Relaxed structures: Cd3S2Se

In Cd3S2Se, one Se atom in 4 was replaced by Cl, Sb or Te. All runs used one cell of 24 atoms, in which the atoms and the lattice relaxed.

Cd3S2Se (Fdd2), relaxed in r2SCAN:
{"group": "Fdd2", "cell": {"a": 8.432, "b": 25.297, "c": 11.918}, "sites": [["Cd", "16b", 0.0003, 0.2537, 0.5002], ["Cd", "16b", 0.0071, 0.4186, 0.9959], ["Cd", "16b", 0.0072, 0.0826, 0.9936], ["S", "8a", 0, 0, 0.371], ["S", "8a", 0, 0, 0.871], ["S", "16b", 0.0005, 0.3343, 0.3718], ["Se", "16b", 0.0006, 0.1682, 0.3719]]}

Cd3S2Se (Fdd2), relaxed in PBEsol:
{"group": "Fdd2", "cell": {"a": 8.358, "b": 25.071, "c": 11.812}, "sites": [["Cd", "16b", 0.0003, 0.2537, 0.5003], ["Cd", "16b", 0.0073, 0.4187, 0.996], ["Cd", "16b", 0.0073, 0.0826, 0.9935], ["S", "8a", 0, 0, 0.3709], ["S", "8a", 0, 0, 0.871], ["S", "16b", 0.0005, 0.3343, 0.3719], ["Se", "16b", 0.0007, 0.1682, 0.3719]]}

Cd3S2Se (Fdd2), relaxed in r2SCAN+D4:
{"group": "Fdd2", "cell": {"a": 8.4, "b": 25.201, "c": 11.873}, "sites": [["Cd", "16b", 0.0003, 0.2538, 0.5003], ["Cd", "16b", 0.0071, 0.4186, 0.9959], ["Cd", "16b", 0.0072, 0.0826, 0.9936], ["S", "8a", 0, 0, 0.371], ["S", "8a", 0, 0, 0.871], ["S", "16b", 0.0005, 0.3343, 0.3718], ["Se", "16b", 0.0007, 0.1682, 0.3719]]}

Cl substituting for Se in Cd3S2Se (Fdd2), 1 in 4, relaxed in r2SCAN:
24
Lattice="-4.2457 -0.0007 -5.9779 4.2374 -0.0015 -5.972 -4.2403 -12.7233 -0.0053" pbc="T T T"
S -4.248 -12.706 -10.396
Cd -2.132 -12.61 -8.959
Cd -2.126 -0.066 -8.959
Cd -2.185 -8.494 -8.876
Cd -1.965 -4.26 -8.847
Se -6.371 -10.642 -7.41
S -2.121 -10.585 -7.409
S -2.142 -6.352 -7.436
S -2.151 -2.156 -7.446
Se 2.151 -2.101 -7.443
Cd -0.003 -6.581 -6.077
Cd -4.248 -6.319 -5.966
Cd -0.063 -1.945 -6.031
Cd -4.185 -10.664 -5.912
Cd -0.067 -10.606 -5.882
Cd -4.179 -2.058 -5.876
Cl 0.002 -4.278 -4.478
S -4.249 -4.22 -4.494
Se -4.25 -8.463 -4.428
S 0.001 -8.482 -4.422
S -0.005 -0.023 -4.41
Cd -2.069 -8.459 -2.93
Cd -2.278 -4.29 -2.91
S -2.103 -6.348 -1.461

Cl substituting for Se in Cd3S2Se (Fdd2), 1 in 4, relaxed in PBEsol:
24
Lattice="-4.2074 -0.0006 -5.9225 4.1993 -0.0019 -5.9167 -4.2014 -12.6056 -0.0055" pbc="T T T"
S -4.209 -12.586 -10.3
Cd -2.114 -12.493 -8.877
Cd -2.107 -0.067 -8.877
Cd -2.165 -8.414 -8.794
Cd -1.949 -4.221 -8.766
S -2.123 -6.295 -7.366
S -2.134 -2.135 -7.377
Se 2.134 -2.08 -7.373
Se -6.314 -10.543 -7.343
S -2.101 -10.487 -7.342
Cd -0.001 -6.513 -6.018
Cd -0.064 -1.933 -5.974
Cd -4.146 -10.573 -5.86
Cd -4.208 -6.261 -5.91
Cd -0.067 -10.504 -5.828
Cd -4.14 -2.038 -5.819
S -4.211 -4.181 -4.454
Se -4.211 -8.389 -4.389
S 0.003 -8.403 -4.381
Cl 0.004 -4.239 -4.433
S -0.006 -0.025 -4.367
Cd -2.049 -8.377 -2.905
Cd -2.257 -4.251 -2.884
S -2.081 -6.29 -1.446

Cl substituting for Se in Cd3S2Se (Fdd2), 1 in 4, relaxed in r2SCAN+D4:
24
Lattice="-4.2291 -0.0004 -5.9541 4.2206 -0.002 -5.9481 -4.2225 -12.672 -0.0055" pbc="T T T"
S -4.23 -12.653 -10.352
Cd -2.124 -12.558 -8.921
Cd -2.119 -0.068 -8.922
Cd -2.176 -8.459 -8.839
Cd -1.962 -4.244 -8.82
Se -6.346 -10.6 -7.378
S -2.112 -10.541 -7.376
S -2.133 -6.324 -7.407
S -2.145 -2.151 -7.418
Se 2.143 -2.094 -7.414
Cd -0.002 -6.549 -6.052
Cd -0.065 -1.943 -6.006
Cd -4.168 -10.624 -5.885
Cd -0.066 -10.56 -5.855
Cd -4.23 -6.295 -5.943
Cd -4.162 -2.046 -5.853
Cl 0.004 -4.263 -4.465
S -4.232 -4.202 -4.48
Se -4.232 -8.43 -4.409
S 0.003 -8.445 -4.402
S -0.007 -0.027 -4.39
Cd -2.059 -8.425 -2.916
Cd -2.264 -4.272 -2.906
S -2.092 -6.32 -1.456

Sb substituting for Se in Cd3S2Se (Fdd2), 1 in 4, spin-polarized, relaxed in r2SCAN:
24
Lattice="-4.2176 0.0023 -6.003 4.2029 0.0038 -5.9927 -4.2126 -12.7879 0.0014" pbc="T T T"
S -0.009 -0.037 -10.463
Cd -2.121 -12.678 -9.005
Cd -2.122 -0.075 -9.018
Cd -2.175 -8.519 -8.927
Cd -1.984 -4.277 -8.83
Se -6.329 -10.692 -7.482
S -2.108 -10.631 -7.473
S -2.096 -6.429 -7.454
S -2.101 -2.109 -7.473
Se 2.09 -2.06 -7.466
Cd -4.162 -10.614 -5.973
Cd -4.217 -6.293 -6.026
Cd -0.069 -10.752 -5.939
Cd -0.008 -6.622 -5.938
Cd -4.154 -2.123 -5.948
Cd -0.079 -1.93 -5.901
S -4.215 -12.648 -4.451
S 0.003 -8.68 -4.452
Se -4.219 -8.44 -4.472
Sb 0.001 -4.282 -4.49
S -4.222 -4.238 -4.487
Cd -2.05 -8.491 -2.961
Cd -2.267 -4.323 -2.859
S -2.118 -6.435 -1.454

Sb substituting for Se in Cd3S2Se (Fdd2), 1 in 4, spin-polarized, relaxed in PBEsol:
24
Lattice="-4.1757 0.0027 -5.9468 4.1647 0.0037 -5.9391 -4.1716 -12.6761 0.003" pbc="T T T"
S -0.007 -0.037 -10.367
Cd -2.097 -12.568 -8.92
Cd -2.099 -0.077 -8.935
Cd -2.152 -8.444 -8.841
Cd -1.959 -4.241 -8.743
Se -6.268 -10.598 -7.413
S -2.084 -10.538 -7.405
S -2.073 -6.372 -7.383
S -2.081 -2.092 -7.404
Se 2.07 -2.045 -7.399
Cd -4.177 -6.235 -5.97
Cd -0.067 -10.658 -5.882
Cd -4.119 -10.523 -5.917
Cd -0.004 -6.562 -5.884
Cd -4.114 -2.105 -5.891
Cd -0.078 -1.911 -5.849
Sb 0.006 -4.242 -4.451
S -4.174 -12.538 -4.41
S 0.005 -8.601 -4.413
Se -4.178 -8.365 -4.43
S -4.182 -4.201 -4.446
Cd -2.026 -8.414 -2.933
Cd -2.239 -4.289 -2.836
S -2.099 -6.378 -1.439

Sb substituting for Se in Cd3S2Se (Fdd2), 1 in 4, spin-polarized, relaxed in r2SCAN+D4:
24
Lattice="-4.1995 0.0026 -5.9816 4.1843 0.0045 -5.9709 -4.1948 -12.7404 0.0022" pbc="T T T"
S -0.01 -0.039 -10.426
Cd -2.113 -12.629 -8.972
Cd -2.113 -0.076 -8.986
Cd -2.167 -8.486 -8.894
Cd -1.976 -4.262 -8.796
Se -6.303 -10.653 -7.456
S -2.099 -10.59 -7.447
S -2.086 -6.405 -7.426
S -2.091 -2.101 -7.447
Se 2.08 -2.05 -7.44
Cd -4.145 -10.57 -5.951
Cd -4.2 -6.265 -6.006
Cd -0.07 -10.717 -5.918
Cd -0.009 -6.602 -5.914
Cd -4.136 -2.117 -5.928
Cd -0.079 -1.92 -5.877
Se -4.201 -8.403 -4.456
Sb 0.001 -4.267 -4.474
S -4.205 -4.221 -4.471
S -4.197 -12.596 -4.435
S 0.002 -8.652 -4.435
Cd -2.041 -8.46 -2.949
Cd -2.258 -4.306 -2.847
S -2.111 -6.411 -1.447

Te substituting for Se in Cd3S2Se (Fdd2), 1 in 4, relaxed in r2SCAN:
24
Lattice="-4.2409 0.0001 -5.9903 4.2395 0.0005 -5.9894 -4.2408 -12.7244 0.0001" pbc="T T T"
S -0.002 -0.019 -10.434
Cd -2.12 -12.617 -9.004
Cd -2.129 -0.077 -9.006
Cd -2.186 -8.48 -8.926
Cd -1.979 -4.259 -8.816
Se -6.366 -10.642 -7.457
S -2.118 -10.579 -7.457
S -2.125 -6.406 -7.435
S -2.131 -2.101 -7.448
Se 2.131 -2.04 -7.447
Cd -4.182 -10.595 -5.963
Cd 0.002 -6.598 -6.029
Cd -4.243 -6.262 -5.985
Cd -0.063 -1.922 -5.981
Cd -0.064 -10.676 -5.938
Cd -4.18 -2.115 -5.906
S 0.004 -8.592 -4.455
Te 0.006 -4.276 -4.467
S -4.242 -12.636 -4.443
Se -4.245 -8.424 -4.45
S -4.245 -4.219 -4.448
Cd -2.054 -8.451 -2.964
Cd -2.263 -4.293 -2.854
S -2.114 -6.409 -1.444

Te substituting for Se in Cd3S2Se (Fdd2), 1 in 4, relaxed in PBEsol:
24
Lattice="-4.2026 0.0001 -5.9351 4.2012 0.0005 -5.9341 -4.2025 -12.6097 0.0002" pbc="T T T"
S -0.002 -0.019 -10.338
Cd -2.102 -12.504 -8.921
Cd -2.109 -0.077 -8.923
Cd -2.167 -8.403 -8.842
Cd -1.96 -4.221 -8.735
Se -6.309 -10.546 -7.388
S -2.098 -10.485 -7.389
S -2.106 -6.346 -7.366
S -2.112 -2.083 -7.38
Se 2.112 -2.025 -7.379
Cd 0.002 -6.535 -5.973
Cd -0.064 -10.578 -5.881
Cd -4.142 -10.503 -5.909
Cd -4.204 -6.205 -5.931
Cd -4.141 -2.095 -5.851
Cd -0.064 -1.904 -5.926
S -4.203 -12.523 -4.401
S 0.005 -8.512 -4.414
Se -4.207 -8.349 -4.41
S -4.207 -4.181 -4.408
Te 0.006 -4.235 -4.426
Cd -2.035 -8.372 -2.937
Cd -2.244 -4.258 -2.83
S -2.095 -6.35 -1.43

Te substituting for Se in Cd3S2Se (Fdd2), 1 in 4, relaxed in r2SCAN+D4:
24
Lattice="-4.2242 0.0001 -5.9668 4.2227 0.0005 -5.9658 -4.2241 -12.6747 0.0001" pbc="T T T"
S -0.002 -0.021 -10.393
Cd -2.113 -12.566 -8.97
Cd -2.121 -0.078 -8.971
Cd -2.178 -8.446 -8.892
Cd -1.97 -4.243 -8.779
Se -6.341 -10.602 -7.428
S -2.11 -10.537 -7.429
S -2.117 -6.381 -7.406
S -2.123 -2.093 -7.419
Se 2.123 -2.031 -7.418
Cd 0.002 -6.575 -6.005
Cd -4.226 -6.235 -5.963
Cd -0.063 -1.913 -5.957
Cd -4.165 -10.55 -5.94
Cd -0.064 -10.638 -5.916
Cd -4.163 -2.108 -5.883
Te 0.006 -4.26 -4.45
S -4.225 -12.584 -4.426
S 0.004 -8.562 -4.438
Se -4.228 -8.388 -4.432
S -4.228 -4.201 -4.43
Cd -2.046 -8.418 -2.953
Cd -2.254 -4.276 -2.841
S -2.105 -6.384 -1.438
